Relaxed structures: CdZn4SSe4

In CdZn4SSe4, every Zn atom was replaced by Be or Mg. Each began in the structure of CdZn4SSe4, and the atoms and the lattice relaxed within its symmetry.

CdZn4SSe4 (Imm2), relaxed in PBEsol (our DFT code):
{"group": "Imm2", "cell": {"a": 3.991, "b": 4.009, "c": 28.459}, "sites": [["Cd", "2a", 0, 0, 0.4957], ["S", "2b", 0, 0.5, 0.4423], ["Se", "2b", 0, 0.5, 0.0546], ["Se", "2b", 0, 0.5, 0.2512], ["Se", "2b", 0, 0.5, 0.6527], ["Se", "2b", 0, 0.5, 0.8495], ["Zn", "2a", 0, 0, 0.1033], ["Zn", "2a", 0, 0, 0.3003], ["Zn", "2a", 0, 0, 0.7018], ["Zn", "2a", 0, 0, 0.8986]]}

CdZn4SSe4 (Imm2), relaxed in PBEsol+U (VASP):
{"group": "Imm2", "cell": {"a": 3.953, "b": 3.974, "c": 28.23}, "sites": [["Cd", "2a", 0, 0, 0.4956], ["S", "2b", 0, 0.5, 0.4408], ["Se", "2b", 0, 0.5, 0.0559], ["Se", "2b", 0, 0.5, 0.2512], ["Se", "2b", 0, 0.5, 0.6533], ["Se", "2b", 0, 0.5, 0.8491], ["Zn", "2a", 0, 0, 0.1041], ["Zn", "2a", 0, 0, 0.3001], ["Zn", "2a", 0, 0, 0.7021], ["Zn", "2a", 0, 0, 0.8978]]}

CdZn4SSe4 (Imm2), relaxed in r2SCAN+D3(BJ) (our DFT code):
{"group": "Imm2", "cell": {"a": 3.993, "b": 4.011, "c": 28.52}, "sites": [["Cd", "2a", 0, 0, 0.4958], ["S", "2b", 0, 0.5, 0.442], ["Se", "2b", 0, 0.5, 0.0549], ["Se", "2b", 0, 0.5, 0.2512], ["Se", "2b", 0, 0.5, 0.6529], ["Se", "2b", 0, 0.5, 0.8493], ["Zn", "2a", 0, 0, 0.1036], ["Zn", "2a", 0, 0, 0.3001], ["Zn", "2a", 0, 0, 0.7019], ["Zn", "2a", 0, 0, 0.8982]]}

CdZn4SSe4 (Imm2), relaxed in revPBE+D3(BJ) (CP2K):
{"group": "Imm2", "cell": {"a": 3.993, "b": 4.012, "c": 28.514}, "sites": [["Cd", "2b", 0, 0.5, 0.4957], ["S", "2a", 0, 0, 0.442], ["Se", "2a", 0, 0, 0.0547], ["Se", "2a", 0, 0, 0.2512], ["Se", "2a", 0, 0, 0.6529], ["Se", "2a", 0, 0, 0.8495], ["Zn", "2b", 0, 0.5, 0.1035], ["Zn", "2b", 0, 0.5, 0.3002], ["Zn", "2b", 0, 0.5, 0.7019], ["Zn", "2b", 0, 0.5, 0.8983]]}

CdZn4SSe4 (Imm2), relaxed in PBEsol+D3 (SIESTA):
{"group": "Imm2", "cell": {"a": 3.985, "b": 4.006, "c": 28.349}, "sites": [["Cd", "2a", 0, 0, 0.4954], ["S", "2b", 0, 0.5, 0.4427], ["Se", "2b", 0, 0.5, 0.054], ["Se", "2b", 0, 0.5, 0.2513], ["Se", "2b", 0, 0.5, 0.6526], ["Se", "2b", 0, 0.5, 0.8499], ["Zn", "2a", 0, 0, 0.1029], ["Zn", "2a", 0, 0, 0.3004], ["Zn", "2a", 0, 0, 0.7017], ["Zn", "2a", 0, 0, 0.899]]}

CdBe4SSe4 (Imm2), relaxed in PBEsol (our DFT code):
{"group": "Imm2", "cell": {"a": 3.669, "b": 3.695, "c": 26.872}, "sites": [["Be", "2a", 0, 0, 0.1093], ["Be", "2a", 0, 0, 0.2981], ["Be", "2a", 0, 0, 0.7039], ["Be", "2a", 0, 0, 0.8926], ["Cd", "2a", 0, 0, 0.4958], ["S", "2b", 0, 0.5, 0.4334], ["Se", "2b", 0, 0.5, 0.0637], ["Se", "2b", 0, 0.5, 0.2511], ["Se", "2b", 0, 0.5, 0.6569], ["Se", "2b", 0, 0.5, 0.8453]]}

CdBe4SSe4 (Imm2), relaxed in PBEsol+U (VASP):
{"group": "Imm2", "cell": {"a": 3.674, "b": 3.7, "c": 26.911}, "sites": [["Be", "2b", 0, 0.5, 0.1094], ["Be", "2b", 0, 0.5, 0.2981], ["Be", "2b", 0, 0.5, 0.7039], ["Be", "2b", 0, 0.5, 0.8925], ["Cd", "2b", 0, 0.5, 0.4958], ["S", "2a", 0, 0, 0.4333], ["Se", "2a", 0, 0, 0.0638], ["Se", "2a", 0, 0, 0.2511], ["Se", "2a", 0, 0, 0.6569], ["Se", "2a", 0, 0, 0.8452]]}

CdMg4SSe4 (Imm2), relaxed in PBEsol (our DFT code):
{"group": "Imm2", "cell": {"a": 4.185, "b": 4.188, "c": 29.438}, "sites": [["Cd", "2b", 0, 0.5, 0.4956], ["Mg", "2b", 0, 0.5, 0.0994], ["Mg", "2b", 0, 0.5, 0.3019], ["Mg", "2b", 0, 0.5, 0.7007], ["Mg", "2b", 0, 0.5, 0.9027], ["S", "2a", 0, 0, 0.447], ["Se", "2a", 0, 0, 0.0492], ["Se", "2a", 0, 0, 0.2512], ["Se", "2a", 0, 0, 0.65], ["Se", "2a", 0, 0, 0.8523]]}

CdMg4SSe4 (Imm2), relaxed in PBEsol+U (VASP):
{"group": "Imm2", "cell": {"a": 4.187, "b": 4.19, "c": 29.446}, "sites": [["Cd", "2b", 0, 0.5, 0.4956], ["Mg", "2b", 0, 0.5, 0.0996], ["Mg", "2b", 0, 0.5, 0.3019], ["Mg", "2b", 0, 0.5, 0.7007], ["Mg", "2b", 0, 0.5, 0.9025], ["S", "2a", 0, 0, 0.4467], ["Se", "2a", 0, 0, 0.0494], ["Se", "2a", 0, 0, 0.2512], ["Se", "2a", 0, 0, 0.6501], ["Se", "2a", 0, 0, 0.8523]]}

CdMg4SSe4 (Imm2), relaxed in r2SCAN+D3(BJ) (our DFT code):
{"group": "Imm2", "cell": {"a": 4.172, "b": 4.18, "c": 29.392}, "sites": [["Cd", "2a", 0, 0, 0.4957], ["Mg", "2a", 0, 0, 0.1], ["Mg", "2a", 0, 0, 0.3016], ["Mg", "2a", 0, 0, 0.7008], ["Mg", "2a", 0, 0, 0.902], ["S", "2b", 0, 0.5, 0.4462], ["Se", "2b", 0, 0.5, 0.0501], ["Se", "2b", 0, 0.5, 0.2512], ["Se", "2b", 0, 0.5, 0.6504], ["Se", "2b", 0, 0.5, 0.8519]]}

CdMg4SSe4 (Imm2), relaxed in PBEsol+D3 (SIESTA):
{"group": "Imm2", "cell": {"a": 4.172, "b": 4.175, "c": 29.322}, "sites": [["Cd", "2b", 0, 0.5, 0.4954], ["Mg", "2b", 0, 0.5, 0.0992], ["Mg", "2b", 0, 0.5, 0.302], ["Mg", "2b", 0, 0.5, 0.7006], ["Mg", "2b", 0, 0.5, 0.9029], ["S", "2a", 0, 0, 0.4471], ["Se", "2a", 0, 0, 0.0492], ["Se", "2a", 0, 0, 0.2512], ["Se", "2a", 0, 0, 0.6499], ["Se", "2a", 0, 0, 0.8525]]}
